Relaxed structures: SiGe

One point defect at a time was put into SiGe: Si vacancy (next to 2 Ge and 2 Si); Ge vacancy (next to 2 Ge and 2 Si); Ge vacancy (next to 4 Ge). The perfect cell has 30 atoms. Its lattice was held, and the atoms relaxed.

SiGe (I-4m2), relaxed in r2SCAN (VASP):
{"group": "I-4m2", "cell": {"a": 3.927, "c": 16.619}, "sites": [["Ge", "2b", 0, 0, 0.5], ["Ge", "4f", 0, 0.5, 0.5867], ["Si", "2c", 0, 0.5, 0.25], ["Si", "4e", 0, 0, 0.1698]]}

A neutral Si vacancy (next to 2 Ge and 2 Si) in SiGe (I-4m2), 30-atom cell, relaxed in r2SCAN (VASP):
29
Lattice="3.927 7.8541 0 7.8541 -3.927 0 -1.9635 5.8906 -8.3097" pbc="T T T"
Si 5.891 5.875 -8.289
Si 1.963 9.833 -8.289
Si 1.838 5.844 -8.192
Si 6.016 9.864 -8.192
Si 5.85 3.905 -6.966
Si 1.927 7.857 -6.962
Si 5.927 7.852 -6.962
Si 2.004 11.804 -6.966
Ge 3.707 3.788 -5.822
Ge 0.22 4.066 -5.822
Ge 7.814 3.926 -5.551
Ge 3.927 7.854 -5.598
Ge 7.894 7.855 -5.551
Ge 3.875 5.791 -4.262
Ge 3.979 9.917 -4.262
Ge 7.831 1.925 -4.145
Ge 3.951 2.002 -4.145
Ge 7.854 5.891 -4.13
Ge 1.968 1.968 -2.732
Ge 5.854 5.849 -2.736
Ge 1.959 5.886 -2.732
Ge 9.854 5.932 -2.736
Ge 5.891 1.964 -2.615
Si 1.942 -0.019 -1.348
Si 1.964 3.927 -1.329
Si 9.839 3.946 -1.348
Si 5.819 -0.047 -1.217
Si 5.962 3.974 -1.217
Si 3.927 7.854 -0.018

A neutral Si vacancy (next to 2 Ge and 2 Si) in SiGe (I-4m2), 30-atom cell, relaxed in PBEsol (GPAW):
29
Lattice="3.9346 7.8691 0 7.8691 -3.9346 0 -1.9673 5.9018 -8.3153" pbc="T T T"
Si 5.897 5.897 -8.298
Si 1.972 9.841 -8.298
Si 1.86 5.777 -8.139
Si 6.009 9.961 -8.139
Si 5.814 3.925 -6.961
Si 1.926 7.851 -6.978
Si 5.943 7.887 -6.978
Si 2.055 11.814 -6.961
Ge 3.578 3.827 -5.896
Ge 0.357 4.042 -5.896
Ge 7.809 3.927 -5.559
Ge 3.935 7.869 -5.599
Ge 7.929 7.876 -5.559
Ge 3.879 5.793 -4.266
Ge 3.99 9.946 -4.266
Ge 7.852 1.891 -4.178
Ge 3.952 2.044 -4.178
Ge 7.869 5.902 -4.125
Ge 1.98 1.959 -2.727
Ge 1.954 5.91 -2.727
Ge 5.857 5.857 -2.727
Ge 9.881 5.947 -2.727
Ge 5.902 1.967 -2.64
Si 1.964 -0.028 -1.32
Si 1.967 3.935 -1.327
Si 9.84 3.963 -1.32
Si 5.815 -0.034 -1.212
Si 5.989 3.969 -1.212
Si 3.935 7.869 -0.003

A neutral Ge vacancy (next to 2 Ge and 2 Si) in SiGe (I-4m2), 30-atom cell, relaxed in r2SCAN (VASP):
29
Lattice="3.927 7.8541 0 7.8541 -3.927 0 -1.9635 5.8906 -8.3097" pbc="T T T"
Si 5.845 5.895 -8.289
Si 1.964 9.818 -8.283
Si 5.936 9.813 -8.289
Si 2.263 3.917 -6.976
Si 5.591 3.937 -6.976
Si 1.898 7.828 -6.967
Si 2.029 11.807 -6.967
Si 5.891 7.854 -6.948
Ge 0.165 3.884 -5.623
Ge 7.689 3.97 -5.623
Ge 3.894 7.644 -5.562
Ge 7.887 8.065 -5.562
Ge 7.854 1.964 -4.17
Ge 3.93 2.417 -4.197
Ge 3.924 5.437 -4.197
Ge 7.833 5.985 -4.154
Ge 3.948 9.723 -4.154
Ge 1.999 1.98 -2.714
Ge 5.877 2.017 -2.733
Ge 1.977 5.837 -2.733
Ge 5.855 5.874 -2.714
Ge 9.818 5.891 -2.721
Si 5.872 0.039 -1.365
Si 9.836 3.888 -1.365
Si 1.964 0 -1.339
Si 1.927 3.91 -1.29
Si 5.927 3.944 -1.29
Si 7.847 -3.901 -0.001
Si 3.934 -0.026 -0.001

A neutral Ge vacancy (next to 2 Ge and 2 Si) in SiGe (I-4m2), 30-atom cell, relaxed in PBEsol (GPAW):
29
Lattice="3.9346 7.8691 0 7.8691 -3.9346 0 -1.9673 5.9018 -8.3153" pbc="T T T"
Si 5.889 2.015 -8.29
Si 1.98 5.854 -8.29
Si 5.844 5.89 -8.282
Si 1.967 9.836 -8.296
Si 5.96 9.848 -8.282
Si 1.88 7.845 -6.974
Si 5.902 7.869 -6.96
Si 2.055 11.828 -6.974
Si 2.398 3.92 -6.919
Si 5.471 3.949 -6.919
Ge 0.211 3.886 -5.64
Ge 7.658 3.983 -5.64
Ge 3.891 7.663 -5.565
Ge 7.912 8.076 -5.565
Ge 3.944 2.461 -4.275
Ge 3.925 5.408 -4.275
Ge 7.869 1.967 -4.183
Ge 7.837 5.997 -4.151
Ge 3.967 9.741 -4.151
Ge 5.873 2.026 -2.751
Ge 1.996 5.843 -2.751
Ge 2.038 1.975 -2.728
Ge 5.831 5.894 -2.728
Ge 9.836 5.902 -2.715
Si 5.874 0.048 -1.359
Si 9.864 3.886 -1.359
Si 1.967 0 -1.317
Si 1.926 3.909 -1.29
Si 5.943 3.96 -1.29

A neutral Ge vacancy (next to 4 Ge) in SiGe (I-4m2), 30-atom cell, relaxed in r2SCAN (VASP):
{"group": "I-4", "cell": {"a": 8.781, "c": 16.619}, "sites": [["Ge", "4e", 0, 0, 0.3351], ["Ge", "8g", 0.08, 0.6583, 0.8363], ["Ge", "8g", 0.0924, 0.707, 0.1636], ["Ge", "8g", 0.1233, 0.1938, 0.2478], ["Si", "2a", 0, 0, 0], ["Si", "4f", 0, 0.5, 0.0813], ["Si", "8g", 0.0944, 0.2026, 0.5811], ["Si", "8g", 0.098, 0.2027, 0.9204], ["Si", "8g", 0.104, 0.7033, 0.4973]]}

A neutral Ge vacancy (next to 4 Ge) in SiGe (I-4m2), 30-atom cell, relaxed in PBEsol (GPAW):
{"group": "I-4", "cell": {"a": 8.798, "c": 16.631}, "sites": [["Ge", "4e", 0, 0, 0.3352], ["Ge", "8g", 0.0778, 0.6528, 0.8331], ["Ge", "8g", 0.0917, 0.7077, 0.1634], ["Ge", "8g", 0.1248, 0.1937, 0.2477], ["Si", "2a", 0, 0, 0], ["Si", "4f", 0, 0.5, 0.0806], ["Si", "8g", 0.0947, 0.2042, 0.5815], ["Si", "8g", 0.0957, 0.2036, 0.9196], ["Si", "8g", 0.1047, 0.7033, 0.4977]]}
